Relaxed structures: Mg5ZnO6

Biaxial strain was applied to Mg5ZnO6 in the (0001) plane. Positive strain is tensile. The atoms and the rest of the lattice relaxed, so that the only stress is the imposed one.

Mg5ZnO6 (R32), relaxed in r2SCAN (VASP):
{"group": "R32", "cell": {"a": 6.019, "c": 12.628}, "sites": [["Mg", "6c", 0, 0, 0.3345], ["Mg", "9e", 0, 0.335, 0.5], ["O", "3b", 0, 0, 0.5], ["O", "6c", 0, 0, 0.1704], ["O", "9d", 0, 0.3348, 0], ["Zn", "3a", 0, 0, 0]]}

Mg5ZnO6 (R32), relaxed in PBEsol (VASP):
{"group": "R32", "cell": {"a": 6.034, "c": 12.67}, "sites": [["Mg", "6c", 0, 0, 0.3347], ["Mg", "9e", 0, 0.3356, 0.5], ["O", "3b", 0, 0, 0.5], ["O", "6c", 0, 0, 0.1706], ["O", "9d", 0, 0.3336, 0], ["Zn", "3a", 0, 0, 0]]}

Mg5ZnO6 (R32), relaxed in OFR2 (VASP):
{"group": "R32", "cell": {"a": 6.013, "c": 12.624}, "sites": [["Mg", "6c", 0, 0, 0.3346], ["Mg", "9e", 0, 0.3352, 0.5], ["O", "3b", 0, 0, 0.5], ["O", "6c", 0, 0, 0.1706], ["O", "9d", 0, 0.3345, 0], ["Zn", "3a", 0, 0, 0]]}

Mg5ZnO6 (R32), relaxed in WC (SIESTA):
{"group": "R32", "cell": {"a": 6.073, "c": 12.758}, "sites": [["Mg", "6c", 0, 0, 0.3346], ["Mg", "9e", 0, 0.3358, 0.5], ["O", "3b", 0, 0, 0.5], ["O", "6c", 0, 0, 0.1702], ["O", "9d", 0, 0.3322, 0], ["Zn", "3a", 0, 0, 0]]}

Mg5ZnO6 (R32), -1% biaxial strain in the (0001) plane, relaxed in r2SCAN (VASP):
{"group": "R32", "cell": {"a": 5.959, "c": 12.72}, "sites": [["Mg", "6c", 0, 0, 0.3345], ["Mg", "9e", 0, 0.3351, 0.5], ["O", "3b", 0, 0, 0.5], ["O", "6c", 0, 0, 0.171], ["O", "9d", 0, 0.3342, 0], ["Zn", "3a", 0, 0, 0]]}

Mg5ZnO6 (R32), -1% biaxial strain in the (0001) plane, relaxed in PBEsol (VASP):
{"group": "R32", "cell": {"a": 5.974, "c": 12.764}, "sites": [["Mg", "6c", 0, 0, 0.3347], ["Mg", "9e", 0, 0.3356, 0.5], ["O", "3b", 0, 0, 0.5], ["O", "6c", 0, 0, 0.1713], ["O", "9d", 0, 0.3331, 0], ["Zn", "3a", 0, 0, 0]]}

Mg5ZnO6 (R32), -1% biaxial strain in the (0001) plane, relaxed in OFR2 (VASP):
{"group": "R32", "cell": {"a": 5.953, "c": 12.717}, "sites": [["Mg", "6c", 0, 0, 0.3346], ["Mg", "9e", 0, 0.3353, 0.5], ["O", "3b", 0, 0, 0.5], ["O", "6c", 0, 0, 0.1713], ["O", "9d", 0, 0.3339, 0], ["Zn", "3a", 0, 0, 0]]}

Mg5ZnO6 (R32), -1% biaxial strain in the (0001) plane, relaxed in WC (SIESTA):
{"group": "R32", "cell": {"a": 6.013, "c": 12.842}, "sites": [["Mg", "6c", 0, 0, 0.3346], ["Mg", "9e", 0, 0.336, 0.5], ["O", "3b", 0, 0, 0.5], ["O", "6c", 0, 0, 0.1708], ["O", "9d", 0, 0.3317, 0], ["Zn", "3a", 0, 0, 0]]}

Mg5ZnO6 (R32), -0.5% biaxial strain in the (0001) plane, relaxed in r2SCAN (VASP):
{"group": "R32", "cell": {"a": 5.989, "c": 12.674}, "sites": [["Mg", "6c", 0, 0, 0.3345], ["Mg", "9e", 0, 0.3351, 0.5], ["O", "3b", 0, 0, 0.5], ["O", "6c", 0, 0, 0.1707], ["O", "9d", 0, 0.3345, 0], ["Zn", "3a", 0, 0, 0]]}

Mg5ZnO6 (R32), -0.5% biaxial strain in the (0001) plane, relaxed in PBEsol (VASP):
{"group": "R32", "cell": {"a": 6.004, "c": 12.716}, "sites": [["Mg", "6c", 0, 0, 0.3347], ["Mg", "9e", 0, 0.3356, 0.5], ["O", "3b", 0, 0, 0.5], ["O", "6c", 0, 0, 0.171], ["O", "9d", 0, 0.3334, 0], ["Zn", "3a", 0, 0, 0]]}

Mg5ZnO6 (R32), -0.5% biaxial strain in the (0001) plane, relaxed in OFR2 (VASP):
{"group": "R32", "cell": {"a": 5.983, "c": 12.67}, "sites": [["Mg", "6c", 0, 0, 0.3346], ["Mg", "9e", 0, 0.3352, 0.5], ["O", "3b", 0, 0, 0.5], ["O", "6c", 0, 0, 0.1709], ["O", "9d", 0, 0.3342, 0], ["Zn", "3a", 0, 0, 0]]}

Mg5ZnO6 (R32), -0.5% biaxial strain in the (0001) plane, relaxed in WC (SIESTA):
{"group": "R32", "cell": {"a": 6.043, "c": 12.799}, "sites": [["Mg", "6c", 0, 0, 0.3346], ["Mg", "9e", 0, 0.3359, 0.5], ["O", "3b", 0, 0, 0.5], ["O", "6c", 0, 0, 0.1705], ["O", "9d", 0, 0.3319, 0], ["Zn", "3a", 0, 0, 0]]}

Mg5ZnO6 (R32), +0.5% biaxial strain in the (0001) plane, relaxed in r2SCAN (VASP):
{"group": "R32", "cell": {"a": 6.049, "c": 12.584}, "sites": [["Mg", "6c", 0, 0, 0.3345], ["Mg", "9e", 0, 0.335, 0.5], ["O", "3b", 0, 0, 0.5], ["O", "6c", 0, 0, 0.17], ["O", "9d", 0, 0.3351, 0], ["Zn", "3a", 0, 0, 0]]}

Mg5ZnO6 (R32), +0.5% biaxial strain in the (0001) plane, relaxed in PBEsol (VASP):
{"group": "R32", "cell": {"a": 6.064, "c": 12.624}, "sites": [["Mg", "6c", 0, 0, 0.3347], ["Mg", "9e", 0, 0.3355, 0.5], ["O", "3b", 0, 0, 0.5], ["O", "6c", 0, 0, 0.1703], ["O", "9d", 0, 0.334, 0], ["Zn", "3a", 0, 0, 0]]}

Mg5ZnO6 (R32), +0.5% biaxial strain in the (0001) plane, relaxed in OFR2 (VASP):
{"group": "R32", "cell": {"a": 6.043, "c": 12.58}, "sites": [["Mg", "6c", 0, 0, 0.3345], ["Mg", "9e", 0, 0.3351, 0.5], ["O", "3b", 0, 0, 0.5], ["O", "6c", 0, 0, 0.1702], ["O", "9d", 0, 0.3348, 0], ["Zn", "3a", 0, 0, 0]]}

Mg5ZnO6 (R32), +0.5% biaxial strain in the (0001) plane, relaxed in WC (SIESTA):
{"group": "R32", "cell": {"a": 6.104, "c": 12.718}, "sites": [["Mg", "6c", 0, 0, 0.3346], ["Mg", "9e", 0, 0.3358, 0.5], ["O", "3b", 0, 0, 0.5], ["O", "6c", 0, 0, 0.1699], ["O", "9d", 0, 0.3324, 0], ["Zn", "3a", 0, 0, 0]]}

Mg5ZnO6 (R32), +1% biaxial strain in the (0001) plane, relaxed in r2SCAN (VASP):
{"group": "R32", "cell": {"a": 6.079, "c": 12.541}, "sites": [["Mg", "6c", 0, 0, 0.3345], ["Mg", "9e", 0, 0.3349, 0.5], ["O", "3b", 0, 0, 0.5], ["O", "6c", 0, 0, 0.1697], ["O", "9d", 0, 0.3355, 0], ["Zn", "3a", 0, 0, 0]]}

Mg5ZnO6 (R32), +1% biaxial strain in the (0001) plane, relaxed in PBEsol (VASP):
{"group": "R32", "cell": {"a": 6.095, "c": 12.579}, "sites": [["Mg", "6c", 0, 0, 0.3347], ["Mg", "9e", 0, 0.3355, 0.5], ["O", "3b", 0, 0, 0.5], ["O", "6c", 0, 0, 0.17], ["O", "9d", 0, 0.3343, 0], ["Zn", "3a", 0, 0, 0]]}

Mg5ZnO6 (R32), +1% biaxial strain in the (0001) plane, relaxed in OFR2 (VASP):
{"group": "R32", "cell": {"a": 6.074, "c": 12.536}, "sites": [["Mg", "6c", 0, 0, 0.3345], ["Mg", "9e", 0, 0.3351, 0.5], ["O", "3b", 0, 0, 0.5], ["O", "6c", 0, 0, 0.1699], ["O", "9d", 0, 0.3352, 0], ["Zn", "3a", 0, 0, 0]]}

Mg5ZnO6 (R32), +1% biaxial strain in the (0001) plane, relaxed in WC (SIESTA):
{"group": "R32", "cell": {"a": 6.134, "c": 12.678}, "sites": [["Mg", "6c", 0, 0, 0.3346], ["Mg", "9e", 0, 0.3358, 0.5], ["O", "3b", 0, 0, 0.5], ["O", "6c", 0, 0, 0.1696], ["O", "9d", 0, 0.3326, 0], ["Zn", "3a", 0, 0, 0]]}

Mg5ZnO6 (R32), +1% biaxial strain in the (0001) plane, other dimensions held, relaxed in r2SCAN (VASP):
{"group": "R32", "cell": {"a": 6.079, "c": 12.629}, "sites": [["Mg", "6c", 0, 0, 0.3345], ["Mg", "9e", 0, 0.3351, 0.5], ["O", "3b", 0, 0, 0.5], ["O", "6c", 0, 0, 0.17], ["O", "9d", 0, 0.335, 0], ["Zn", "3a", 0, 0, 0]]}

Mg5ZnO6 (R32), +1% biaxial strain in the (0001) plane, other dimensions held, relaxed in PBEsol (VASP):
{"group": "R32", "cell": {"a": 6.095, "c": 12.67}, "sites": [["Mg", "6c", 0, 0, 0.3347], ["Mg", "9e", 0, 0.3356, 0.5], ["O", "3b", 0, 0, 0.5], ["O", "6c", 0, 0, 0.1703], ["O", "9d", 0, 0.3338, 0], ["Zn", "3a", 0, 0, 0]]}

Mg5ZnO6 (R32), +1% biaxial strain in the (0001) plane, other dimensions held, relaxed in OFR2 (VASP):
{"group": "R32", "cell": {"a": 6.074, "c": 12.624}, "sites": [["Mg", "6c", 0, 0, 0.3346], ["Mg", "9e", 0, 0.3352, 0.5], ["O", "3b", 0, 0, 0.5], ["O", "6c", 0, 0, 0.1702], ["O", "9d", 0, 0.3347, 0], ["Zn", "3a", 0, 0, 0]]}

Mg5ZnO6 (R32), +1% biaxial strain in the (0001) plane, other dimensions held, relaxed in WC (SIESTA):
{"group": "R32", "cell": {"a": 6.134, "c": 12.758}, "sites": [["Mg", "6c", 0, 0, 0.3346], ["Mg", "9e", 0, 0.336, 0.5], ["O", "3b", 0, 0, 0.5], ["O", "6c", 0, 0, 0.1699], ["O", "9d", 0, 0.3321, 0], ["Zn", "3a", 0, 0, 0]]}
